Relaxed structures: PdAg

In PdAg, a fraction x of the Pd atoms was replaced by Pt. Every composition used one cell of 8 atoms with 4 of these sites, and the atoms and the lattice relaxed.

PdAg (Fddd), relaxed in r2SCAN (our DFT code):
{"group": "Fddd", "origin": 2, "cell": {"a": 5.657, "b": 5.661, "c": 7.994}, "sites": [["Ag", "8b", 0.125, 0.125, 0.625], ["Pd", "8a", 0.125, 0.125, 0.125]]}

PdAg (Fddd), relaxed in PBEsol (our DFT code):
{"group": "Fddd", "origin": 2, "cell": {"a": 5.601, "b": 5.609, "c": 7.901}, "sites": [["Ag", "8b", 0.125, 0.125, 0.625], ["Pd", "8a", 0.125, 0.125, 0.125]]}

PdAg (Fddd), relaxed in vdW-DF3-opt1 (Quantum ESPRESSO):
{"group": "Fddd", "origin": 2, "cell": {"a": 5.631, "b": 5.638, "c": 7.949}, "sites": [["Ag", "8b", 0.125, 0.125, 0.625], ["Pd", "8a", 0.125, 0.125, 0.125]]}

PdAg (Fddd), relaxed in optB86b-vdW (VASP):
{"group": "Fddd", "origin": 2, "cell": {"a": 5.647, "b": 5.653, "c": 7.972}, "sites": [["Ag", "8b", 0.125, 0.125, 0.625], ["Pd", "8a", 0.125, 0.125, 0.125]]}

PdAg (Fddd), relaxed in r2SCAN+D3(BJ) (our DFT code):
{"group": "Fddd", "origin": 2, "cell": {"a": 5.617, "b": 5.621, "c": 7.938}, "sites": [["Ag", "8b", 0.125, 0.125, 0.625], ["Pd", "8a", 0.125, 0.125, 0.125]]}

Pd3PtAg4 (C222), relaxed in PBEsol (our DFT code):
{"group": "C222", "cell": {"a": 5.625, "b": 7.88, "c": 5.617}, "sites": [["Ag", "2b", 0, 0.5, 0], ["Ag", "2d", 0, 0, 0.5], ["Ag", "4k", 0.25, 0.25, 0.7532], ["Pd", "2a", 0, 0, 0], ["Pd", "4k", 0.25, 0.25, 0.2546], ["Pt", "2c", 0, 0.5, 0.5]]}

Pd3PtAg4 (C222), relaxed in HISS (our DFT code):
{"group": "C222", "cell": {"a": 5.677, "b": 8.013, "c": 5.706}, "sites": [["Ag", "2b", 0, 0.5, 0], ["Ag", "2d", 0, 0, 0.5], ["Ag", "4k", 0.25, 0.25, 0.7529], ["Pd", "2a", 0, 0, 0], ["Pd", "4k", 0.25, 0.25, 0.2561], ["Pt", "2c", 0, 0.5, 0.5]]}

PdPtAg2 (F222), relaxed in r2SCAN (our DFT code):
{"group": "F222", "cell": {"a": 5.697, "b": 5.7, "c": 7.911}, "sites": [["Ag", "4a", 0, 0, 0], ["Ag", "4d", 0.25, 0.25, 0.75], ["Pd", "4c", 0.25, 0.25, 0.25], ["Pt", "4b", 0, 0, 0.5]]}

PdPtAg2 (F222), relaxed in PBEsol (our DFT code):
{"group": "F222", "cell": {"a": 5.638, "b": 5.642, "c": 7.851}, "sites": [["Ag", "4a", 0, 0, 0], ["Ag", "4d", 0.25, 0.25, 0.75], ["Pd", "4c", 0.25, 0.25, 0.25], ["Pt", "4b", 0, 0, 0.5]]}

PdPtAg2 (F222), relaxed in vdW-DF3-opt1 (Quantum ESPRESSO):
{"group": "F222", "cell": {"a": 5.669, "b": 5.673, "c": 7.891}, "sites": [["Ag", "4a", 0, 0, 0], ["Ag", "4d", 0.25, 0.25, 0.75], ["Pd", "4c", 0.25, 0.25, 0.25], ["Pt", "4b", 0, 0, 0.5]]}

PdPtAg2 (F222), relaxed in optB86b-vdW (VASP):
{"group": "F222", "cell": {"a": 5.691, "b": 5.694, "c": 7.899}, "sites": [["Ag", "4a", 0, 0, 0], ["Ag", "4d", 0.25, 0.25, 0.75], ["Pd", "4c", 0.25, 0.25, 0.25], ["Pt", "4b", 0, 0, 0.5]]}

PdPtAg2 (F222), relaxed in r2SCAN+D3(BJ) (our DFT code):
{"group": "F222", "cell": {"a": 5.658, "b": 5.662, "c": 7.865}, "sites": [["Ag", "4a", 0, 0, 0], ["Ag", "4d", 0.25, 0.25, 0.75], ["Pd", "4c", 0.25, 0.25, 0.25], ["Pt", "4b", 0, 0, 0.5]]}

PdPt3Ag4 (C222), relaxed in PBEsol (our DFT code):
{"group": "C222", "cell": {"a": 5.663, "b": 7.816, "c": 5.661}, "sites": [["Ag", "2a", 0, 0, 0], ["Ag", "2c", 0, 0.5, 0.5], ["Ag", "4k", 0.25, 0.25, 0.7446], ["Pd", "2d", 0, 0, 0.5], ["Pt", "2b", 0, 0.5, 0], ["Pt", "4k", 0.25, 0.25, 0.2432]]}

PdPt3Ag4 (C222), relaxed in HISS (our DFT code):
{"group": "C222", "cell": {"a": 5.731, "b": 7.821, "c": 5.774}, "sites": [["Ag", "2a", 0, 0, 0], ["Ag", "2c", 0, 0.5, 0.5], ["Ag", "4k", 0.25, 0.25, 0.7433], ["Pd", "2d", 0, 0, 0.5], ["Pt", "2b", 0, 0.5, 0], ["Pt", "4k", 0.25, 0.25, 0.2392]]}

PtAg (Fddd), relaxed in r2SCAN (our DFT code):
{"group": "Fddd", "origin": 2, "cell": {"a": 5.76, "b": 5.783, "c": 7.753}, "sites": [["Ag", "8a", 0.125, 0.125, 0.125], ["Pt", "8b", 0.125, 0.125, 0.625]]}

PtAg (Fddd), relaxed in PBEsol (our DFT code):
{"group": "Fddd", "origin": 2, "cell": {"a": 5.691, "b": 5.709, "c": 7.736}, "sites": [["Ag", "8a", 0.125, 0.125, 0.125], ["Pt", "8b", 0.125, 0.125, 0.625]]}

PtAg (Fddd), relaxed in vdW-DF3-opt1 (Quantum ESPRESSO):
{"group": "Fddd", "origin": 2, "cell": {"a": 5.724, "b": 5.741, "c": 7.772}, "sites": [["Ag", "8a", 0.125, 0.125, 0.125], ["Pt", "8b", 0.125, 0.125, 0.625]]}

PtAg (Fddd), relaxed in r2SCAN+D3(BJ) (our DFT code):
{"group": "Fddd", "origin": 2, "cell": {"a": 5.721, "b": 5.743, "c": 7.719}, "sites": [["Ag", "8a", 0.125, 0.125, 0.125], ["Pt", "8b", 0.125, 0.125, 0.625]]}

PtAg (Fddd), relaxed in HISS (our DFT code):
{"group": "Fddd", "origin": 2, "cell": {"a": 5.803, "b": 5.824, "c": 7.649}, "sites": [["Ag", "8a", 0.125, 0.125, 0.125], ["Pt", "8b", 0.125, 0.125, 0.625]]}

PtAg (Fddd), relaxed in HSE06 (our DFT code):
{"group": "Fddd", "origin": 2, "cell": {"a": 5.794, "b": 5.826, "c": 7.68}, "sites": [["Ag", "8a", 0.125, 0.125, 0.125], ["Pt", "8b", 0.125, 0.125, 0.625]]}
